Relaxed structures: MgGa2O4

One point defect at a time was put into MgGa2O4: O vacancy (next to 3 Ga and 1 Mg); Ga-on-Mg antisite; Ga vacancy (4-fold site). The perfect cell has 28 atoms. Its lattice was held, and the atoms relaxed.

A neutral O vacancy (next to 3 Ga and 1 Mg) in MgGa2O4 (Imma), 28-atom cell, relaxed in r2SCAN:
27
Lattice="-5.8145 0 0 0 -5.8982 0 0 0 8.2412" pbc="T T T"
O -1.61 -4.424 0.003
Ga -5.79 -1.475 1.11
O -2.947 -5.839 1.932
O -2.947 -3.008 1.932
Mg -4.378 -4.424 2.088
Mg -1.47 -4.424 2.051
O -0.01 -5.84 2.156
O -0.01 -3.007 2.156
Ga -2.932 -1.475 3.004
Ga -0.013 -5.89 4.139
O -4.438 -4.424 4.117
O -1.392 -4.424 4.095
Ga -0.013 -2.958 4.139
O -4.457 -1.475 4.11
O -1.396 -1.475 4.101
Ga -2.899 -4.424 5.238
O -0.015 -2.907 6.069
O -0.015 -0.042 6.069
Mg -4.39 -1.475 6.179
Mg -1.446 -1.475 6.166
O -2.926 -2.893 6.287
O -2.926 -0.057 6.287
Ga -5.593 -4.424 7.252
Ga -2.854 -2.93 8.227
O -4.257 -1.475 8.238
O -1.518 -1.475 8.239
Ga -2.854 -0.019 8.227

A neutral O vacancy (next to 3 Ga and 1 Mg) in MgGa2O4 (Imma), 28-atom cell, relaxed in PBE:
27
Lattice="-5.894 0 0 0 -5.9802 0 0 0 8.3468" pbc="T T T"
O -1.654 -4.485 0.016
Ga -5.861 -1.495 1.133
O -2.99 -5.916 1.959
O -2.99 -3.055 1.959
Mg -4.433 -4.485 2.129
Mg -1.491 -4.485 2.079
O -0.007 -5.913 2.178
O -0.007 -3.057 2.178
Ga -2.976 -1.495 3.039
O -1.416 -4.485 4.144
O -1.421 -1.495 4.15
Ga -0.015 -5.972 4.192
O -4.497 -4.485 4.17
Ga -0.015 -2.998 4.192
O -4.517 -1.495 4.162
Ga -2.939 -4.485 5.314
O -0.019 -2.936 6.138
O -0.019 -0.054 6.138
Mg -1.468 -1.495 6.236
Mg -4.454 -1.495 6.257
O -2.969 -2.929 6.372
O -2.969 -0.061 6.372
Ga -5.66 -4.485 7.332
Ga -2.879 -2.962 8.338
O -4.313 -1.495 8.342
O -1.528 -1.495 8.34
Ga -2.879 -0.028 8.338

A neutral Ga-on-Mg antisite in MgGa2O4 (Imma), 28-atom cell, relaxed in r2SCAN:
{"group": "P2/m", "cell": {"a": 5.815, "b": 5.898, "c": 8.241, "beta": 90.0}, "sites": [["Ga", "1e", 0.5, 0.5, 0], ["Ga", "2m", 0.2543, 0, 0.1204], ["Ga", "2n", 0.2476, 0.5, 0.3821], ["Ga", "4o", 0.2471, 0.2494, 0.7473], ["Mg", "1b", 0, 0.5, 0], ["Mg", "1c", 0, 0, 0.5], ["Mg", "1g", 0.5, 0, 0.5], ["O", "2m", 0.0157, 0, 0.7509], ["O", "2m", 0.4804, 0, 0.7486], ["O", "2n", 0.0166, 0.5, 0.7526], ["O", "2n", 0.4866, 0.5, 0.7579], ["O", "4o", 0.2502, 0.2417, 0.5109], ["O", "4o", 0.2569, 0.2642, 0.9897]]}

A neutral Ga-on-Mg antisite in MgGa2O4 (Imma), 28-atom cell, relaxed in PBE:
{"group": "P2/m", "cell": {"a": 5.894, "b": 5.98, "c": 8.347, "beta": 90.0}, "sites": [["Ga", "1e", 0.5, 0.5, 0], ["Ga", "2m", 0.2548, 0, 0.1203], ["Ga", "2n", 0.2473, 0.5, 0.3829], ["Ga", "4o", 0.2468, 0.2495, 0.7472], ["Mg", "1b", 0, 0.5, 0], ["Mg", "1c", 0, 0, 0.5], ["Mg", "1g", 0.5, 0, 0.5], ["O", "2m", 0.0152, 0, 0.7505], ["O", "2m", 0.4804, 0, 0.7481], ["O", "2n", 0.0162, 0.5, 0.753], ["O", "2n", 0.4864, 0.5, 0.7578], ["O", "4o", 0.2502, 0.2408, 0.5106], ["O", "4o", 0.2563, 0.2647, 0.99]]}

A neutral Ga vacancy (4-fold site) in MgGa2O4 (Imma), 28-atom cell, spin-polarized, relaxed in r2SCAN:
27
Lattice="-5.8145 0 0 0 -5.8982 0 0 0 8.2412" pbc="T T T"
O -2.907 -5.835 1.965
Mg -4.294 -4.424 2.047
Mg -1.52 -4.424 2.047
O -2.907 -3.013 1.965
O 0 -5.669 2.284
O 0 -3.178 2.284
Ga -2.907 -1.475 2.968
O -4.461 -4.424 4.129
O -1.354 -4.424 4.129
O -4.448 -1.475 4.114
O -1.367 -1.475 4.114
Ga 0 -2.934 4.181
Ga 0 -0.015 4.181
Ga -2.907 -4.424 5.194
O 0 -2.89 6.112
O 0 -0.059 6.112
O -2.907 -2.92 6.215
Mg -4.338 -1.475 6.167
Mg -1.476 -1.475 6.167
O -2.907 -0.029 6.215
Ga 0 -4.424 7.166
Ga -2.907 -5.869 8.217
O -4.268 -4.424 8.24
O -1.546 -4.424 8.24
Ga -2.907 -2.978 8.217
O -4.095 -1.475 8.157
O -1.719 -1.475 8.157

A neutral Ga vacancy (4-fold site) in MgGa2O4 (Imma), 28-atom cell, spin-polarized, relaxed in PBE:
27
Lattice="-5.894 0 0 0 -5.9802 0 0 0 8.3468" pbc="T T T"
O -4.325 -4.485 0
O -1.569 -4.485 0
O -2.947 -5.914 1.989
O -2.947 -3.056 1.989
Mg -4.369 -4.485 2.098
Mg -1.525 -4.485 2.098
O 0 -5.732 2.302
O 0 -3.238 2.302
Ga -2.947 -1.495 3.006
Ga 0 -5.969 4.199
O -4.49 -4.485 4.215
O -1.404 -4.485 4.215
Ga 0 -3.001 4.199
O -4.507 -1.495 4.16
O -1.387 -1.495 4.16
Ga -2.947 -4.485 5.289
O 0 -2.927 6.182
Mg -4.407 -1.495 6.233
Mg -1.487 -1.495 6.233
O 0 -0.063 6.182
O -2.947 -2.946 6.308
O -2.947 -0.045 6.308
Ga 0 -4.485 7.25
Ga -2.947 -5.949 8.326
Ga -2.947 -3.021 8.326
O -4.147 -1.495 8.252
O -1.747 -1.495 8.252
